Computed properties of Hf2Zr2SnSe10 (P-3m1)

Hf2Zr2SnSe10 was built from Hf2Zr2SnS10 (P-3m1; itself made from HfS2 by substitution) by replacing S by Se.

How was it computed?
GPAW relaxed the cell in PBE+D3(BJ), with GPAW's PBE PAW data sets, plane waves to 550 eV, Gaussian smearing of 0.1 eV, D3(BJ) dispersion. That geometry also served for the hybrid HSE06@PBE (GPAW).

Computing times, on virtual CPUs of a shared server
Method | k-points | One run
PBE+D3(BJ) (GPAW) | 8×8×1 | 4.3 min on 4 CPUs
HSE06@PBE (GPAW) | 4×4×1 | 3.2 min on 4 CPUs
One run is the wall time to compute the 15-atom cell from scratch, at fixed geometry with those k-points, plus any analysis of its bands, orbitals and charges, which differs between methods.

Where are the atoms?
The crystal is trigonal (P-3m1). Its primitive cell in POSCAR format:
Hf2Zr2SnSe10
1.0
-1.8732 3.2444 0
-1.8732 -3.2444 0
0 0 30.2917
Se Zr Sn Hf
10 2 1 2
Direct
0.6667 0.3333 0.8482
0.3333 0.6667 0.7534
0.6667 0.3333 0.0468
0.3333 0.6667 0.9532
0.6667 0.3333 0.2466
0.3333 0.6667 0.1518
0.6667 0.3333 0.4466
0.3333 0.6667 0.3506
0.6667 0.3333 0.6494
0.3333 0.6667 0.5534
0 0 0.9007
0 0 0.0993
0 0 0.5
0 0 0.7014
0 0 0.2986

Hf has 6 Se at 2.68 Å; Zr has 6 Se at 2.68 Å; Sn has 6 Se at 2.70 Å.

What does the calculation predict?
Property | Method and value
Band gap (eV) | PBE+D3(BJ) gives 0.18, HSE06@PBE gives 0.90
Formation energy (eV/atom) | PBE+D3(BJ) gives −1.147
Volume per atom (Å³) | PBE+D3(BJ) gives 24.55